Trigonal RbLiIrCl6 from first principles

This crystal was built from CsLiIrCl6 (P312) by replacing Cs by Rb.

How was it computed?
The geometry is from PBEsol (GPAW, 550 eV cutoff) under symmetry constraints. Single-point runs followed with MVS (VASP). Values from the machine-learned potential MACE-MPA-0 follow a separate relaxation.

Computing times, on virtual CPUs of a shared AMD EPYC server
Method | k-points | One run
PBEsol (GPAW) | 6×6×5 | 6.5 min on 2 CPUs
MVS (VASP) | 6×6×5 | not given
MACE-MPA-0 | n/a | under 1 s on 1 CPU
One run is the wall time to compute the 9-atom cell from scratch, at fixed geometry with those k-points, plus any analysis of its bands, orbitals and charges, which differs between methods.

PBEsol often misses the gap of magnetic compounds like this one. MVS is the meta-GGA “made very simple”, a forerunner of SCAN. The density of states is a broadened average over interpolated bands, and can be 20% or more from the value at the Fermi level itself. The spins were started parallel, and another order may lie lower.

Where are the atoms?
The crystal is trigonal, P312 (No. 149), with a = 6.283 Å, c = 7.272 Å. Its sites are Li 1d (1/3, 2/3, 1/2); Cl 6l (0.6505, 0.0244, 0.317); Rb 1a (0, 0, 0); Ir 1f (2/3, 1/3, 1/2).

What does the calculation predict?
Formation energy (eV/atom): PBEsol gives −1.166, MACE-MPA-0 gives −1.236
Spin moment per atom (μB): PBEsol gives 0.11, MVS gives 0.11
Volume per atom (Å³): PBEsol gives 27.62, MACE-MPA-0 gives 30.39
Bulk modulus (GPa): MACE-MPA-0 gives 13
Density of states at E_F (states/eV per atom): PBEsol gives 0.76, MVS gives 0.66

It has no band gap in PBEsol, and the states at the Fermi level are mainly Ir d and Cl p. The hybrid HSE06 in the program VASP has no result, as it failed a test of convergence.

What is known of its stability?
At 0 K, MACE-MPA-0 finds no imaginary vibration in a supercell of 72 atoms.